Crystal record: ScTaRu (Pmmm)

This crystal was derived from Hf2Ru (P4/mmm) by making a 1 + 1 superlattice of Hf and Sc (110) planes, then replacing Hf by Ta.

Method
The geometry is from r2SCAN (VASP, 450 eV cutoff) under symmetry constraints. Single-point runs followed with TPSS (VASP). Values from PBEsol (Quantum ESPRESSO) and the machine-learned potential PET-OMat-S follow a separate relaxation.

Computing times, on virtual CPUs of a shared Intel Xeon server
Method | k-points | One run
r2SCAN (VASP) | 7×7×3 | not given
r2SCAN (GPAW) | 7×7×3 | 9.6 min on 8 CPUs
PBEsol (Quantum ESPRESSO) | 7×7×3 | not given
TPSS (VASP) | 7×7×3 | not given
r2SCAN-L (VASP) | 7×7×3 | not given
PET-OMat-S | n/a | under 1 s on 1 CPU
PBEsol+DMFT (w2dynamics) | 8×8×4 | not given
One run is the wall time to compute the 12-atom cell from scratch, at fixed geometry with those k-points, plus any analysis of its bands, orbitals and charges, which differs between methods. DMFT's k-points and times are for primitive cells, which can have fewer atoms, and one run covers its bands and all the iterations of its loop.

The density of states is a broadened average over interpolated bands, and can be 20% or more from the value at the Fermi level itself.

Properties
Method | Formation energy (eV/atom) | Volume per atom (Å³) | Bulk modulus (GPa) | Density of states within 0.4 eV of E_F (states/eV per atom)
r2SCAN | −0.343 | 17.29 | n/a | 0.71
PBEsol | −0.294 | 16.74 | n/a | 0.76
PET-OMat-S | −0.309 | 17.43 | 153 | n/a
TPSS | n/a | n/a | n/a | 0.77

It has no band gap in r2SCAN, and the states at the Fermi level are mainly Ta d and Sc d. Dynamical mean-field theory (PBEsol+DMFT in w2dynamics; U = 4.7 eV and J = 0.62 eV on Ru d) describes the paramagnet at 600 K. Such results depend on U and J. The paramagnet is a Fermi liquid. It has a mass enhancement of 1.0 and no large unscreened d moment.

Stability
At 0 K, PET-OMat-S finds no imaginary vibration in a supercell of 48 atoms.

Structure
data_ScTaRu
_symmetry_space_group_name_H-M 'Pmmm'
_symmetry_Int_Tables_number 47
_cell_length_a 4.469
_cell_length_b 4.567
_cell_length_c 10.165
_cell_angle_alpha 90
_cell_angle_beta 90
_cell_angle_gamma 90
loop_
_atom_site_label
_atom_site_fract_x
_atom_site_fract_y
_atom_site_fract_z
Ru1 0.5 0 0.1566
Ru2 0 0.5 0.154
Sc1 0 0 0
Ta1 0.5 0.5 0
Sc2 0.5 0 0.5
Ta2 0 0.5 0.5
Sc3 0 0 0.3081
Ta3 0.5 0.5 0.3093